Relaxed structures: W3Pt11

One point defect at a time was put into W3Pt11: W vacancy (site 2 of 2); Pt vacancy (site 2 of 6). The perfect cell has 28 atoms. Its lattice was held, and the atoms relaxed.

W3Pt11 (Pm), relaxed in r2SCAN (VASP):
{"group": "Pm", "cell": {"a": 4.829, "b": 4.578, "c": 9.982, "beta": 104.0}, "sites": [["Pt", "1a", 0.129, 0, 0.2821], ["Pt", "1a", 0.2883, 0, 0.5761], ["Pt", "1a", 0.4295, 0, 0.8591], ["Pt", "1a", 0.5707, 0, 0.1411], ["Pt", "1a", 0.7124, 0, 0.424], ["Pt", "1a", 0.8466, 0, 0.7179], ["Pt", "1b", 0.0996, 0.5, 0.8578], ["Pt", "1b", 0.2418, 0.5, 0.1419], ["Pt", "1b", 0.3854, 0.5, 0.4295], ["Pt", "1b", 0.687, 0.5, 0.9999], ["Pt", "1b", 0.9558, 0.5, 0.5705], ["W", "1a", 0.9993, 0, 0], ["W", "1b", 0.5244, 0.5, 0.7111], ["W", "1b", 0.8136, 0.5, 0.289]]}

W3Pt11 (Pm), relaxed in PBEsol (VASP):
{"group": "Pm", "cell": {"a": 4.801, "b": 4.545, "c": 9.933, "beta": 103.98}, "sites": [["Pt", "1a", 0.1309, 0, 0.2828], ["Pt", "1a", 0.2882, 0, 0.5756], ["Pt", "1a", 0.4295, 0, 0.8587], ["Pt", "1a", 0.5711, 0, 0.1414], ["Pt", "1a", 0.7128, 0, 0.4246], ["Pt", "1a", 0.8478, 0, 0.7172], ["Pt", "1b", 0.0988, 0.5, 0.8579], ["Pt", "1b", 0.2409, 0.5, 0.1418], ["Pt", "1b", 0.3852, 0.5, 0.4293], ["Pt", "1b", 0.685, 0.5, 0.9999], ["Pt", "1b", 0.9558, 0.5, 0.5707], ["W", "1a", 0.9999, 0, 0], ["W", "1b", 0.5244, 0.5, 0.7115], ["W", "1b", 0.8132, 0.5, 0.2886]]}

A neutral W vacancy (site 2 of 2) in W3Pt11 (Pm), 28-atom cell, relaxed in r2SCAN (VASP):
27
Lattice="4.5776 0 -4.8288 4.5776 0 4.8288 0 -9.6855 2.4144" pbc="T T T"
Pt 4.543 -6.956 -2.416
Pt 4.606 -4.146 -2.436
Pt 4.578 -1.39 -2.411
W 2.289 -2.762 -1.606
W 6.866 -2.81 -1.586
Pt 6.866 -0.019 -1.526
Pt 4.571 -2.744 -0.066
Pt 4.595 -8.336 0.01
Pt 4.584 -5.572 0.001
W 6.866 -6.901 0.816
Pt 2.289 -4.123 0.807
Pt 6.866 -4.141 0.818
Pt 2.289 -1.356 0.815
Pt 6.866 -1.371 0.823
Pt 2.289 -9.655 0.888
W 0.016 -9.654 2.401
W 4.562 -9.654 2.401
Pt 4.612 -6.956 2.413
Pt 4.549 -4.146 2.393
Pt 4.578 -1.39 2.417
Pt 6.866 -8.297 3.228
Pt 2.289 -5.55 3.239
Pt 6.866 -5.508 3.227
Pt 2.289 -8.304 3.263
Pt 4.56 -8.336 4.839
Pt 4.571 -5.572 4.829
Pt 4.585 -2.744 4.763

A neutral W vacancy (site 2 of 2) in W3Pt11 (Pm), 28-atom cell, relaxed in PBEsol (VASP):
27
Lattice="4.5447 0 -4.8008 4.5447 0 4.8008 0 -9.6387 2.4004" pbc="T T T"
Pt 4.518 -6.917 -2.4
Pt 4.567 -4.126 -2.418
Pt 4.546 -1.383 -2.395
W 2.272 -2.751 -1.597
W 6.817 -2.794 -1.581
Pt 6.817 -0.014 -1.526
Pt 4.539 -2.734 -0.056
Pt 4.561 -8.29 0.011
Pt 4.548 -5.541 0
W 6.817 -6.869 0.811
Pt 2.272 -4.109 0.803
Pt 6.817 -4.125 0.81
Pt 2.272 -1.351 0.808
Pt 6.817 -1.362 0.815
Pt 2.272 -9.608 0.873
W 0.015 -9.609 2.391
W 4.53 -9.609 2.391
Pt 4.572 -6.917 2.401
Pt 4.523 -4.126 2.382
Pt 4.543 -1.383 2.405
Pt 2.272 -8.265 3.237
Pt 6.817 -8.256 3.209
Pt 2.272 -5.525 3.215
Pt 6.817 -5.493 3.209
Pt 4.55 -2.734 4.745
Pt 4.529 -8.29 4.812
Pt 4.541 -5.541 4.801

A neutral Pt vacancy (site 2 of 6) in W3Pt11 (Pm), 28-atom cell, relaxed in r2SCAN (VASP):
27
Lattice="4.5776 0 -4.8288 4.5776 0 4.8288 0 -9.6855 2.4144" pbc="T T T"
Pt 4.578 -6.981 -2.412
Pt 4.578 -4.113 -2.375
Pt 4.578 -1.288 -2.425
W 2.291 -2.797 -1.602
W 6.864 -2.797 -1.602
Pt 4.578 -2.714 -0.056
Pt 4.578 -5.722 -0.018
W 4.578 0 -0.006
W 2.279 -6.898 0.81
W 6.876 -6.898 0.81
Pt 2.291 -4.143 0.822
Pt 6.865 -4.143 0.822
Pt 2.262 -1.357 0.825
Pt 6.893 -1.357 0.825
Pt 2.367 -9.606 0.903
Pt 6.789 -9.606 0.903
Pt 4.578 -7.083 2.231
Pt 4.578 -4.147 2.377
Pt 4.578 -1.328 2.42
Pt 2.313 -5.542 3.24
Pt 6.842 -5.542 3.24
Pt 2.225 -8.312 3.305
Pt 6.93 -8.312 3.305
Pt 4.578 -2.742 4.743
Pt 4.578 -8.297 4.822
Pt 4.578 -5.569 4.851
W 4.578 -9.67 7.232

A neutral Pt vacancy (site 2 of 6) in W3Pt11 (Pm), 28-atom cell, relaxed in PBEsol (VASP):
27
Lattice="4.5447 0 -4.8008 4.5447 0 4.8008 0 -9.6387 2.4004" pbc="T T T"
Pt 4.545 -6.938 -2.396
Pt 4.545 -4.1 -2.369
Pt 4.545 -1.293 -2.407
W 2.275 -2.777 -1.594
W 6.814 -2.777 -1.594
Pt 4.545 -5.674 -0.013
Pt 4.545 -2.711 -0.048
W 2.267 -6.872 0.805
W 6.823 -6.872 0.805
Pt 2.275 -4.124 0.817
Pt 6.814 -4.124 0.817
Pt 2.249 -1.351 0.816
Pt 6.841 -1.351 0.816
Pt 2.343 -9.566 0.886
Pt 6.746 -9.566 0.886
Pt 4.545 -7.022 2.24
W 4.545 -9.632 2.396
Pt 4.545 -4.127 2.372
Pt 4.545 -1.327 2.405
Pt 2.291 -5.517 3.222
Pt 6.798 -5.517 3.222
Pt 2.215 -8.273 3.273
Pt 6.874 -8.273 3.273
Pt 4.545 -2.734 4.729
Pt 4.545 -8.258 4.796
Pt 4.545 -5.541 4.82
W 4.545 -9.625 7.194
